Relaxed structures: Li2Sr2Mg2O5

In Li2Sr2Mg2O5, every Sr atom was replaced by Ca or Pb. Each began in the structure of Li2Sr2Mg2O5, and the atoms and the lattice relaxed within its symmetry.

Li2Ca2Mg2O5 (P-3m1), held on the lattice of Li2Sr2Mg2O5, relaxed in PBE (VASP):
{"group": "P-3m1", "cell": {"a": 3.343, "c": 13.7}, "sites": [["Ca", "2d", "1/3", "2/3", 0.8927], ["Li", "2d", "1/3", "2/3", 0.4462], ["Mg", "2c", 0, 0, 0.3044], ["O", "1a", 0, 0, 0], ["O", "2d", "1/3", "2/3", 0.2142], ["O", "2d", "1/3", "2/3", 0.605]]}
